Crystal record: MgNi3Si2O8 (P-3m1)

The starting structure is that of Mg2SiO4 (P-3m1), with the Mg on one of its sites replaced by Ni.

VASP relaxed the atoms and the lattice in PBE+U, with PBE PAW potentials (O, Mg, Si, Ni_pv), a 520 eV cutoff, Gaussian smearing of 0.05 eV, U = 6.2 eV on Ni d and 5×5×3 k-points along the computed cell's own vectors. r2SCAN was run once at that geometry, with no U, from the same starting spins. The spins are collinear and spin–orbit coupling is left out, so no moment has an orbital part. An atom's moment is the part within a sphere round it, so the atoms' moments needn't add up to the cell's. In a test, such moments on V to Ni lay typically 0.2 to 0.4 μB from measured ordered moments. In a test, a search of spin orders like the one below ended with antiparallel spins for three in four known antiferromagnets, and with parallel ones for seven in eight ferromagnets.

Computing times, on virtual CPUs of a shared Intel Xeon server
Method | k-points | Work | Runs | Total CPU time
PBE+U (VASP) | 5×5×3 | 1 cell of 28 atoms, relaxed | 7 | 2.4 h
r2SCAN (VASP) | 5×5×3 | 1 cell of 28 atoms, fixed geometry | 1 | 47 min
A total includes any relaxation, mostly from another method's geometry, and further runs for band edges, spin states, other properties or references, whose cells and meshes can differ.

The PBE+U formation energy is against the pure elements, each relaxed by the same method but with no U on Ni. It includes the fitted corrections of Wang et al. (2021) that the Materials Project uses: −0.687 eV for each O and −2.541 eV for each Ni. In a test on known compounds, such values lay typically 0.05 eV per atom from measured enthalpies, and over 0.18 in one case of ten. It doesn't show whether the crystal is stable against other compounds.

The crystal is trigonal (P-3m1). Its 28-atom cell in extended XYZ format, in Å:
28
Lattice="5.9651 0 0 -2.9826 5.1659 0 0 0 9.6257" pbc="T T T"
O 0 3.444 1.275
O 4.295 0.964 1.063
O 2.983 1.722 3.538
O 2.983 3.238 1.063
O 1.67 0.964 1.063
O -1.313 4.202 3.75
O 0 1.928 3.75
O 1.313 4.202 3.75
O 0 3.444 6.088
O 4.295 0.964 5.876
O 2.983 1.722 8.351
O 2.983 3.238 5.876
O 1.67 0.964 5.876
O -1.313 4.202 8.563
O 0 1.928 8.563
O 1.313 4.202 8.563
Mg 0 0 0
Mg 0 0 4.813
Si 0 3.444 4.452
Si 2.983 1.722 0.361
Si 0 3.444 9.265
Si 2.983 1.722 5.174
Ni 2.983 0 2.406
Ni -1.491 2.583 2.406
Ni 1.491 2.583 2.406
Ni 2.983 0 7.219
Ni -1.491 2.583 7.219
Ni 1.491 2.583 7.219

Spin moments in μB, in the same order of atoms:
PBE+U: 0.08 0.06 0.08 0.06 0.06 0.06 0.06 0.06 −0.08 −0.06 −0.08 −0.06 −0.06 −0.06 −0.06 −0.06 0.00 0.00 0.00 0.00 0.00 0.00 1.77 1.77 1.77 −1.77 −1.77 −1.77
r2SCAN: 0.11 0.09 0.11 0.09 0.09 0.09 0.09 0.09 −0.11 −0.09 −0.11 −0.09 −0.09 −0.09 −0.09 −0.09 0.00 0.00 −0.01 −0.01 0.01 0.01 1.66 1.66 1.66 −1.66 −1.66 −1.66

Property | Method and value
Net spin moment of the 28-atom cell | PBE+U gives 0.00 μB, r2SCAN gives 0.00 μB
Formation energy | PBE+U gives −2.370 eV/atom
Volume | PBE+U gives 10.59 Å³ per atom

In PBE+U the state given has antiparallel spins that cancel, and a gap at the computed k-points. Its spins started with sizes of 3 μB on Ni. The cell was doubled to hold this order. The crystal was first relaxed from a start with parallel spins, and two other patterns of signs were then tried at that geometry. The lower lay 3 meV per atom of Ni below the first state, so it was relaxed in its turn and is the one given. The first had parallel spins, with a net moment of 12.00 μB for this cell. So small a difference leaves the true order open. The relaxation kept the symmetry of the atoms and their starting spins. Any distortions of under 0.02 Å were then averaged out.